Relaxed structures: PbS

One point defect at a time was put into PbS: S vacancy; Pb vacancy; S-on-Pb antisite. The perfect cell has 32 atoms. Its lattice was held, and the atoms relaxed.

A neutral S vacancy in PbS (Fm-3m), 32-atom cell, relaxed in PBEsol (VASP):
{"group": "Im-3m", "cell": {"a": 11.805}, "sites": [["Pb", "8c", 0.25, 0.25, 0.25], ["Pb", "12d", 0, 0.25, 0.5], ["Pb", "12e", 0, 0, 0.2445], ["S", "6b", 0, 0, 0.5], ["S", "24h", 0, 0.2497, 0.2497]]}

A neutral Pb vacancy in PbS (Fm-3m), 32-atom cell, relaxed in PBEsol (VASP):
{"group": "Im-3m", "cell": {"a": 11.805}, "sites": [["Pb", "6b", 0, 0, 0.5], ["Pb", "24h", 0, 0.2455, 0.2455], ["S", "8c", 0.25, 0.25, 0.25], ["S", "12d", 0, 0.25, 0.5], ["S", "12e", 0, 0, 0.2546]]}

A neutral S-on-Pb antisite in PbS (Fm-3m), 32-atom cell, spin-polarized, relaxed in PBEsol (VASP):
{"group": "I4mm", "cell": {"a": 11.805, "c": 11.805}, "sites": [["Pb", "2a", 0, 0, 0.4946], ["Pb", "4b", 0, 0.5, 0.4999], ["Pb", "8c", 0.2475, 0.2475, 0.9997], ["Pb", "8d", 0, 0.2467, 0.2468], ["Pb", "8d", 0, 0.2576, 0.751], ["S", "2a", 0, 0, 0.2647], ["S", "2a", 0, 0, 0.7778], ["S", "2a", 0, 0, 0.9474], ["S", "4b", 0, 0.5, 0.2547], ["S", "8c", 0.2498, 0.2498, 0.751], ["S", "8d", 0, 0.25, 0.5037], ["S", "8d", 0, 0.2556, 0.0022]]}
